Relaxed structures: ThSbTe

Biaxial strain was applied to ThSbTe in the (001) plane. Positive strain is tensile. Indices refer to the conventional cell of the ordered crystal (P4/nmm). The atoms and the rest of the lattice relaxed, so that the only stress is the imposed one.

ThSbTe (P4/nmm), +0.5% biaxial strain in the (001) plane, relaxed in r2SCAN:
{"group": "P4/nmm", "origin": 2, "cell": {"a": 4.472, "c": 9.134}, "sites": [["Sb", "2a", 0.25, 0.75, 0], ["Te", "2c", 0.25, 0.25, 0.3702], ["Th", "2c", 0.25, 0.25, 0.7376]]}

ThSbTe (P4/nmm), +0.5% biaxial strain in the (001) plane, relaxed in PBEsol:
{"group": "P4/nmm", "origin": 2, "cell": {"a": 4.398, "c": 9.018}, "sites": [["Sb", "2a", 0.25, 0.75, 0], ["Te", "2c", 0.25, 0.25, 0.3681], ["Th", "2c", 0.25, 0.25, 0.7329]]}

ThSbTe (P4/nmm), +1% biaxial strain in the (001) plane, relaxed in r2SCAN:
{"group": "P4/nmm", "origin": 2, "cell": {"a": 4.494, "c": 9.098}, "sites": [["Sb", "2a", 0.25, 0.75, 0], ["Te", "2c", 0.25, 0.25, 0.3698], ["Th", "2c", 0.25, 0.25, 0.7376]]}

ThSbTe (P4/nmm), +1% biaxial strain in the (001) plane, relaxed in PBEsol:
{"group": "P4/nmm", "origin": 2, "cell": {"a": 4.42, "c": 8.983}, "sites": [["Sb", "2a", 0.25, 0.75, 0], ["Te", "2c", 0.25, 0.25, 0.3675], ["Th", "2c", 0.25, 0.25, 0.7327]]}

ThSbTe (P4/nmm), +1.5% biaxial strain in the (001) plane, relaxed in r2SCAN:
{"group": "P4/nmm", "origin": 2, "cell": {"a": 4.517, "c": 9.062}, "sites": [["Sb", "2a", 0.25, 0.75, 0], ["Te", "2c", 0.25, 0.25, 0.3695], ["Th", "2c", 0.25, 0.25, 0.7376]]}

ThSbTe (P4/nmm), +1.5% biaxial strain in the (001) plane, relaxed in PBEsol:
{"group": "P4/nmm", "origin": 2, "cell": {"a": 4.442, "c": 8.948}, "sites": [["Sb", "2a", 0.25, 0.75, 0], ["Te", "2c", 0.25, 0.25, 0.3669], ["Th", "2c", 0.25, 0.25, 0.7325]]}

ThSbTe (P4/nmm), +1.5% biaxial strain in the (001) plane, other dimensions held, relaxed in r2SCAN:
{"group": "P4/nmm", "origin": 2, "cell": {"a": 4.517, "c": 9.175}, "sites": [["Sb", "2a", 0.25, 0.75, 0], ["Te", "2c", 0.25, 0.25, 0.3701], ["Th", "2c", 0.25, 0.25, 0.7387]]}

ThSbTe (P4/nmm), +1.5% biaxial strain in the (001) plane, other dimensions held, relaxed in PBEsol:
{"group": "P4/nmm", "origin": 2, "cell": {"a": 4.442, "c": 9.054}, "sites": [["Sb", "2a", 0.25, 0.75, 0], ["Te", "2c", 0.25, 0.25, 0.368], ["Th", "2c", 0.25, 0.25, 0.7337]]}
